Relaxed structures: Pb3Si5

Films of Pb3Si5 with (11-20) faces were cut to different thicknesses. Each has the bulk's composition, and bare surfaces. The in-plane lattice was held at the bulk's, and all atoms relaxed.

The (11-20) surface of Pb3Si5 (R3m), 4.3 Å film, relaxed in PBE:
16
Lattice="14.3068 0.0001 0 -1.2836 7.3105 0 0 0 15.1427" pbc="T T F"
Pb 8.249 1.985 5.834
Si 12.873 0.93 6.358
Si 4.113 0.307 6.482
Pb 4.745 5.667 6.765
Si 6.887 4.049 7.14
Pb 11.066 2.736 7.221
Si 0.61 1.186 7.393
Si 1.579 3.244 7.561
Si 0.937 6.9 7.582
Si -0.032 4.841 7.749
Pb 10.425 6.391 7.921
Si 7.529 0.394 8.003
Pb 5.386 2.012 8.377
Si 3.471 3.963 8.66
Si 12.231 4.585 8.785
Pb 7.607 5.64 9.309

The (11-20) surface of Pb3Si5 (R3m), 6.4 Å film, relaxed in PBE:
24
Lattice="14.3068 0.0001 0 -1.2836 7.3105 0 0 0 17.2853" pbc="T T F"
Si 2.663 6.829 6.019
Pb 11.402 3.216 6.056
Si 7.089 5.976 6.066
Pb 4.624 4.941 6.576
Pb 8.26 3.653 6.948
Si 0.755 6.123 7.114
Si 0.791 0.806 7.445
Si 12.706 1.159 7.446
Pb 4.5 0.09 8.643
Si 6.647 2.141 8.643
Si 1.99 2.531 8.643
Si 4.401 3.135 8.643
Si 12.65 3.335 8.643
Si 0.443 4.361 8.643
Pb 10.577 5.33 8.643
Pb 6.796 6.882 8.643
Si 0.791 0.806 9.84
Si 12.706 1.159 9.839
Si 0.755 6.123 10.171
Pb 8.26 3.653 10.337
Pb 4.624 4.941 10.709
Pb 11.402 3.216 11.229
Si 7.089 5.976 11.219
Si 2.663 6.829 11.266

The (11-20) surface of Pb3Si5 (R3m), 8.6 Å film, relaxed in PBE:
32
Lattice="14.3068 0.0001 0 -1.2836 7.3105 0 0 0 19.428" pbc="T T F"
Si 6.945 5.576 5.87
Pb 11.754 3.638 6.117
Si 2.26 7.041 6.424
Pb 8.594 3.482 6.652
Pb 4.359 5.294 6.669
Si 12.757 1.033 6.916
Si 0.651 6.409 8.096
Si 0.485 1.057 8.168
Pb 10.6 5.966 8.199
Pb 5.052 1.034 8.433
Pb 7.483 6.528 8.419
Si 7.693 1.735 8.555
Si 3.883 3.498 8.584
Si 12.506 2.506 8.754
Si 1.657 2.975 8.94
Si -0.289 4.369 8.869
Si 1.016 6.63 10.488
Si 0.353 0.713 10.559
Si 11.865 6.162 10.674
Si 3.242 7.154 10.844
Si 7.051 5.39 10.873
Pb 8.125 2.872 11.009
Pb 4.41 4.689 10.995
Pb 11.242 2.311 11.229
Si 1.293 2.754 11.332
Si -0.157 4.712 11.26
Si 12.115 4.689 12.512
Pb 5.001 1.639 12.759
Pb 7.952 7.137 12.776
Si 2.902 3.386 13.004
Pb 11.112 7.293 13.311
Si 7.587 1.921 13.558

The (11-20) surface of Pb3Si5 (R3m), 10.7 Å film, relaxed in PBE:
40
Lattice="14.3068 0.0001 0 -1.2836 7.3105 0 0 0 21.5706" pbc="T T F"
Si 6.923 5.226 5.928
Pb 11.641 3.388 5.979
Si 12.922 0.828 6.143
Si 2.669 6.97 6.08
Pb 8.548 3.199 6.71
Pb 4.345 4.889 6.712
Si 0.514 1.024 7.396
Si 0.807 6.553 7.4
Si 7.617 1.299 8.425
Pb 7.753 6.265 8.396
Pb 4.892 0.775 8.493
Si 12.058 4.407 8.504
Pb 10.887 6.859 8.481
Si 3.565 3.128 8.591
Si 1.274 2.73 8.865
Si 0.045 4.858 8.864
Si 12.752 0.873 10.785
Si 0.763 1.284 10.785
Pb 8.24 2.573 10.785
Pb 11.287 3.156 10.785
Pb 4.424 4.529 10.785
Si 7.101 5.043 10.785
Si 0.581 6.318 10.785
Si 2.907 6.775 10.785
Si 1.274 2.73 12.705
Si 0.045 4.858 12.707
Si 3.565 3.128 12.98
Pb 4.892 0.775 13.078
Si 7.617 1.299 13.145
Si 12.058 4.407 13.067
Pb 10.887 6.859 13.09
Pb 7.753 6.265 13.175
Si 0.514 1.024 14.175
Si 0.807 6.553 14.171
Pb 8.548 3.199 14.861
Pb 4.345 4.889 14.858
Si 12.922 0.828 15.427
Si 2.669 6.97 15.491
Pb 11.641 3.388 15.592
Si 6.923 5.226 15.643
